Relaxed structures: SiC

The crystal structure of SiC was changed from P63mc to P42/mnm, rocksalt or NiAs type. The composition was held, and the atoms and the lattice relaxed within each structure's symmetry.

SiC (P63mc), relaxed in B1WC (VASP):
{"group": "P6_3mc", "cell": {"a": 3.066, "c": 10.039}, "sites": [["C", "2a", 0, 0, 0.1874], ["C", "2b", "1/3", "2/3", 0.4381], ["Si", "2a", 0, 0, 0.5], ["Si", "2b", "1/3", "2/3", 0.25]]}

SiC (P42/mnm), relaxed in B1WC (VASP):
{"group": "P4_2/mnm", "cell": {"a": 5.271, "c": 3.068}, "sites": [["C", "4g", 0.1848, 0.8152, 0], ["Si", "4f", 0.1756, 0.1756, 0]]}

SiC (Fm-3m), relaxed in LDA (VASP):
{"group": "Fm-3m", "cell": {"a": 4.019}, "sites": [["C", "4b", 0, 0, 0.5], ["Si", "4a", 0, 0, 0]]}
